Relaxed structures: CuGaO2

In CuGaO2, every Ga atom was replaced by Al, Sc or In. Each began in the structure of CuGaO2, and the atoms and the lattice relaxed within its symmetry.

CuScO2 (P63/mmc), held on the lattice of CuGaO2, relaxed in PBEsol (VASP):
{"group": "P6_3/mmc", "cell": {"a": 2.974, "c": 11.43}, "sites": [["Cu", "2c", "1/3", "2/3", 0.25], ["O", "4f", "1/3", "2/3", 0.0941], ["Sc", "2a", 0, 0, 0]]}
